Sb3GaP4 (Pm)

This crystal was modelled from In3GaP4 (Pm; itself made from InP by substitution) by replacing In by Sb.

We optimised the atoms and lattice with plane-wave r2SCAN in our DFT code, keeping the symmetry. For comparison we relaxed it with PBEsol (our DFT code) and the machine-learned potential SevenNet-0.

Computing times, on virtual CPUs of a shared Intel Xeon server
Method | k-points | One run
r2SCAN (our DFT code) | 6×9×5 | 3.5 min on 2 CPUs
r2SCAN (VASP) | 6×9×5 | not given
PBEsol (our DFT code) | 6×9×5 | 4.4 min on 1 CPU
HSE06 (our DFT code) | 6×9×5 | 3.9 min on 8 CPUs
HSEsol+SOC (our DFT code) | 3×5×3 | 6.3 min on 8 CPUs
SevenNet-0 | n/a | under 1 s on 1 CPU
One run is the wall time to compute the 8-atom cell from scratch, at fixed geometry with those k-points, plus any analysis of its bands, orbitals and charges, which differs between methods.

The cell's proportions changed by 49% as it relaxed. A machine-learned potential finds that this structure, once disturbed, distorts and gains at least 47 meV per atom. The formation energy's elemental references include orthorhombic P. The density of states is a broadened average over interpolated bands, and can be 20% or more from the value at the Fermi level itself.

Property | r2SCAN | PBEsol | SevenNet-0
Formation energy (eV/atom) | 0.127 | 0.140 | 0.064
Volume per atom (Å³) | 26.30 | 24.87 | 27.87
Density of states at E_F (states/eV per atom) | 0.27 | 0.28 | n/a

It has no band gap in r2SCAN, and the states at the Fermi level are mainly Sb p and P p. It has none in HSE06 either.

At 0 K, SevenNet-0 finds a vibration that is very soft or unstable. In r2SCAN it is unstable against its elements.

The crystal is monoclinic (Pm). Its primitive cell in POSCAR format:
Sb3GaP4
1.0
5.9791 0 -0.4477
0 3.8107 0
-0.5224 0 9.2739
P Ga Sb
4 1 3
Direct
0.1437 0.5 0.1522
0.5737 0.5 0.8801
0.0354 0 0.6648
0.6555 0 0.2838
0.5439 0.5 0.1486
0.004 0.5 0.8563
0.4654 0 0.6852
0.0784 0 0.3289